Crystal record: MgRhCoSi (F-43m)

The starting structure is a calculated one from the Open Quantum Materials Database.

Method
We optimised the atoms and lattice with plane-wave r2SCAN in VASP, keeping the symmetry. We then ran the hybrid HSE06 (VASP) on the result. For comparison we relaxed it with PBEsol (VASP) and the machine-learned potential MACE-MPA-0.

Computing times, on virtual CPUs of a shared Intel Xeon server
Method | k-points | One run
r2SCAN (VASP) | 10×10×10 | not given
r2SCAN (GPAW) | 10×10×10 | 1.7 min on 2 CPUs
PBEsol (VASP) | 10×10×10 | not given
r2SCAN+rVV10 (VASP) | 10×10×10 | not given
HSE06 (VASP) | 10×10×10 | not given
MACE-MPA-0 | n/a | under 1 s on 1 CPU
One run is the wall time to compute the 4-atom cell from scratch, at fixed geometry with those k-points, plus any analysis of its bands, orbitals and charges, which differs between methods. HSE06 (VASP) takes its exact exchange from every second k-point along each axis.

The properties listed below are for a state with no moment on Co. HSE06 tends to make a metal's bands too wide and its moments too large, so a GGA is often nearer to measurement. The density of states is a broadened average over interpolated bands, and can be 20% or more from the value at the Fermi level itself.

Structure
data_MgRhCoSi
_symmetry_space_group_name_H-M 'F-43m'
_symmetry_Int_Tables_number 216
_cell_length_a 5.812
_cell_length_b 5.812
_cell_length_c 5.812
_cell_angle_alpha 90
_cell_angle_beta 90
_cell_angle_gamma 90
loop_
_atom_site_label
_atom_site_fract_x
_atom_site_fract_y
_atom_site_fract_z
Mg1 0 0 0
Si1 0 0 0.5
Co1 0.25 0.25 0.25
Rh1 0.25 0.25 0.75

Stability
At 0 K, PBEsol finds no imaginary vibration at the zone centre.

Properties
Property | Method and value
Formation energy (eV/atom) | r2SCAN gives −0.490, PBEsol gives −0.545, MACE-MPA-0 gives −0.505
Volume per atom (Å³) | r2SCAN gives 12.27, PBEsol gives 12.23, MACE-MPA-0 gives 12.71
Bulk modulus (GPa) | PBEsol gives 190, MACE-MPA-0 gives 176
Density of states at E_F (states/eV per atom) | r2SCAN gives 0.39, HSE06 gives 0.20, PBEsol gives 0.45
Shear modulus (GPa) | PBEsol gives 78, MACE-MPA-0 gives 73
Debye temperature from elasticity (K) | PBEsol gives 474, MACE-MPA-0 gives 462
Highest phonon at Γ (cm⁻¹) | PBEsol gives 375, MACE-MPA-0 gives 354

It has no band gap in r2SCAN, and the states at the Fermi level are mainly Co d and Rh d. It has none in HSE06 either.